Relaxed structures: TbCuIn

Biaxial strain was applied to TbCuIn in the (0001) plane. Positive strain is tensile. Indices refer to the conventional cell of the ordered crystal (P-62m). The atoms and the rest of the lattice relaxed, so that the only stress is the imposed one.

TbCuIn (P-62m), spin-polarized, relaxed in PBEsol:
{"group": "P-62m", "cell": {"a": 7.353, "c": 3.927}, "sites": [["Cu", "1b", 0, 0, 0.5], ["Cu", "2c", "1/3", "2/3", 0], ["In", "3f", 0, 0.2527, 0], ["Tb", "3g", 0, 0.5874, 0.5]]}

TbCuIn (P-62m), -0.75% biaxial strain in the (0001) plane, spin-polarized, relaxed in PBEsol:
{"group": "P-62m", "cell": {"a": 7.298, "c": 3.962}, "sites": [["Cu", "1b", 0, 0, 0.5], ["Cu", "2c", "1/3", "2/3", 0], ["In", "3f", 0, 0.2523, 0], ["Tb", "3g", 0, 0.5867, 0.5]]}

TbCuIn (P-62m), -1.5% biaxial strain in the (0001) plane, spin-polarized, relaxed in PBEsol:
{"group": "P-62m", "cell": {"a": 7.243, "c": 4.004}, "sites": [["Cu", "1b", 0, 0, 0.5], ["Cu", "2c", "1/3", "2/3", 0], ["In", "3f", 0, 0.2518, 0], ["Tb", "3g", 0, 0.586, 0.5]]}

TbCuIn (P-62m), -2.25% biaxial strain in the (0001) plane, spin-polarized, relaxed in PBEsol:
{"group": "P-62m", "cell": {"a": 7.188, "c": 4.059}, "sites": [["Cu", "1b", 0, 0, 0.5], ["Cu", "2c", "1/3", "2/3", 0], ["In", "3f", 0, 0.251, 0], ["Tb", "3g", 0, 0.5856, 0.5]]}

TbCuIn (P-62m), -2.25% biaxial strain in the (0001) plane, other dimensions held, spin-polarized, relaxed in PBEsol:
{"group": "P-62m", "cell": {"a": 7.188, "c": 3.927}, "sites": [["Cu", "1b", 0, 0, 0.5], ["Cu", "2c", "1/3", "2/3", 0], ["In", "3f", 0, 0.2523, 0], ["Tb", "3g", 0, 0.5861, 0.5]]}
